Relaxed structures: Pb8Se5Te3

In Pb8Se5Te3, one Pb atom in 16 (site 3 of 4) was replaced by Li or Al. All runs used one cell of 32 atoms, in which the atoms and the lattice relaxed.

Pb8Se5Te3 (P2/m), relaxed in PBEsol:
{"group": "P2/m", "cell": {"a": 7.629, "b": 4.406, "c": 14.61, "beta": 100.03}, "sites": [["Pb", "2m", 0.1159, 0, 0.375], ["Pb", "2m", 0.3766, 0, 0.136], ["Pb", "2n", 0.1198, 0.5, 0.8655], ["Pb", "2n", 0.3672, 0.5, 0.6293], ["Se", "1f", 0, 0.5, 0.5], ["Se", "2m", 0.2497, 0, 0.7496], ["Se", "2n", 0.252, 0.5, 0.2569], ["Te", "1a", 0, 0, 0], ["Te", "1e", 0.5, 0.5, 0], ["Te", "1g", 0.5, 0, 0.5]]}

Pb8Se5Te3 (P2/m), relaxed in r2SCAN:
{"group": "P2/m", "cell": {"a": 7.729, "b": 4.464, "c": 14.798, "beta": 100.02}, "sites": [["Pb", "2m", 0.1163, 0, 0.375], ["Pb", "2m", 0.3768, 0, 0.1358], ["Pb", "2n", 0.1202, 0.5, 0.8658], ["Pb", "2n", 0.3677, 0.5, 0.6293], ["Se", "1f", 0, 0.5, 0.5], ["Se", "2m", 0.2494, 0, 0.7492], ["Se", "2n", 0.2516, 0.5, 0.2564], ["Te", "1a", 0, 0, 0], ["Te", "1e", 0.5, 0.5, 0], ["Te", "1g", 0.5, 0, 0.5]]}

Li substituting for Pb (site 3 of 4) in Pb8Se5Te3 (P2/m), 1 in 16, relaxed in PBEsol:
32
Lattice="-7.5484 4.3613 -0.0074 -7.5484 -4.3613 -0.0074 5.0461 0 14.3538" pbc="T T T"
Te -7.613 0.109 0.07
Te -11.22 2.181 0.06
Te -7.613 4.252 0.07
Pb -8.784 -2.181 1.885
Pb -12.598 0.004 1.91
Pb -5.049 -0.004 1.917
Li -8.766 2.181 2.122
Se -2.467 -0.073 3.509
Se -10.015 0.073 3.502
Se -6.353 2.181 3.604
Se -6.299 -2.181 3.667
Pb -3.692 2.181 5.221
Pb -3.678 -2.181 5.263
Pb -7.62 0.022 5.319
Pb -0.072 -0.022 5.327
Te -5.024 0.011 7.143
Te -5.024 4.35 7.143
Se -1.258 -2.181 7.158
Se -1.26 2.181 7.15
Pb -9.986 0.003 8.946
Pb -6.333 -2.181 9.044
Pb -2.437 -0.003 8.953
Pb -6.358 2.181 9.015
Se -3.768 2.181 10.643
Se -3.746 -2.181 10.681
Se -7.556 0.016 10.762
Se -0.008 -0.016 10.77
Pb -4.999 0.013 12.403
Pb 2.549 -0.013 12.411
Pb -1.273 2.181 12.42
Pb -1.252 -2.181 12.651
Te 1.264 2.181 14.338

Li substituting for Pb (site 3 of 4) in Pb8Se5Te3 (P2/m), 1 in 16, relaxed in r2SCAN:
32
Lattice="-7.6576 4.4165 -0.0066 -7.6576 -4.4165 -0.0066 5.1175 0 14.5365" pbc="T T T"
Te -11.42 2.208 0.041
Te -7.712 0.083 0.051
Te -7.712 4.333 0.051
Pb -8.918 -2.208 1.913
Pb -12.773 0.003 1.939
Pb -5.116 -0.003 1.945
Li -8.869 2.208 2.203
Se -2.507 -0.07 3.567
Se -10.165 0.07 3.561
Se -6.393 -2.208 3.702
Se -6.458 2.208 3.654
Pb -3.734 -2.208 5.33
Pb -3.733 2.208 5.316
Pb -7.724 0.03 5.384
Pb -0.066 -0.03 5.391
Se -1.278 -2.208 7.247
Te -5.099 0.012 7.232
Se -1.299 2.208 7.237
Te -5.099 4.404 7.232
Pb -10.131 -0.003 9.057
Pb -2.474 0.003 9.064
Pb -6.451 2.208 9.133
Pb -6.411 -2.208 9.169
Se -3.831 -2.208 10.805
Se -3.823 2.208 10.788
Se -7.663 0.003 10.881
Se -0.005 -0.003 10.887
Pb -5.068 0.012 12.568
Pb 2.589 -0.012 12.575
Pb -1.295 2.208 12.59
Pb -1.265 -2.208 12.807
Te 1.28 2.208 14.521

Al substituting for Pb (site 3 of 4) in Pb8Se5Te3 (P2/m), 1 in 16, relaxed in PBEsol:
32
Lattice="-7.6009 4.3885 -0.011 -7.602 -4.3902 -0.0104 5.0882 -0.0004 14.2293" pbc="T T T"
Te -3.819 2.199 -0.003
Te -11.254 2.197 0.132
Te -7.719 0.17 0.152
Te -7.723 4.215 0.163
Pb -8.859 -2.189 1.908
Pb -12.701 0.012 1.921
Pb -5.103 -0.005 1.928
Al -8.842 2.208 2.039
Se -2.395 -0.26 3.346
Se -9.989 0.281 3.321
Se -6.69 2.198 3.417
Se -6.352 -2.191 3.65
Pb -3.711 -2.194 5.229
Pb -7.698 0.03 5.283
Pb -0.093 -0.023 5.295
Pb -3.654 2.194 5.33
Te -5.056 0.033 7.049
Te -5.053 4.359 7.05
Se -1.276 -2.191 7.122
Se -1.317 2.198 7.063
Pb -10.063 0.011 8.895
Pb -2.463 -0.005 8.905
Pb -6.353 -2.191 9.029
Pb -6.416 2.197 8.954
Se -3.766 -2.192 10.598
Se -3.803 2.198 10.563
Se -7.623 0.035 10.691
Se -0.023 -0.031 10.704
Pb -5.04 0.021 12.317
Pb 2.564 -0.013 12.328
Pb -1.299 2.202 12.34
Pb -1.248 -2.182 12.502

Al substituting for Pb (site 3 of 4) in Pb8Se5Te3 (P2/m), 1 in 16, relaxed in r2SCAN (doubtful: this method may have relaxed the cell to another structure than the given one):
32
Lattice="-7.7152 4.4617 -0.0135 -7.7235 -4.4761 -0.0642 5.2194 0.087 14.5762" pbc="T T T"
Te -7.957 4.067 0.32
Pb -8.967 -2.163 1.92
Pb -5.205 -0.037 1.87
Pb -12.863 0.081 1.915
Al -8.789 2.577 2.482
Se -9.992 0.535 3.144
Se -2.461 -0.163 3.538
Se -6.46 -2.245 3.64
Se -6.653 2.258 3.602
Pb -3.718 -2.221 5.356
Pb -7.816 0.102 5.398
Pb -0.038 0.101 5.52
Pb -3.665 2.296 5.553
Te -5.117 0.053 7.124
Se -9.009 2.235 7.218
Se -1.334 2.248 7.243
Te -5.096 4.435 7.23
Pb -10.19 0.088 9.091
Pb -2.506 0.07 9.126
Pb -6.401 -2.164 9.198
Pb -6.444 2.254 9.181
Se -3.896 -2.217 10.728
Se -7.676 -0.038 10.807
Se -3.84 2.255 10.796
Se -0.008 -0.021 10.916
Pb -5.09 0.081 12.565
Pb -1.223 -2.114 12.659
Pb 2.621 0.069 12.662
Pb -1.259 2.302 12.681
Te 1.26 -2.192 14.485
Te -2.525 -0.001 14.493
Te 1.328 2.291 14.552
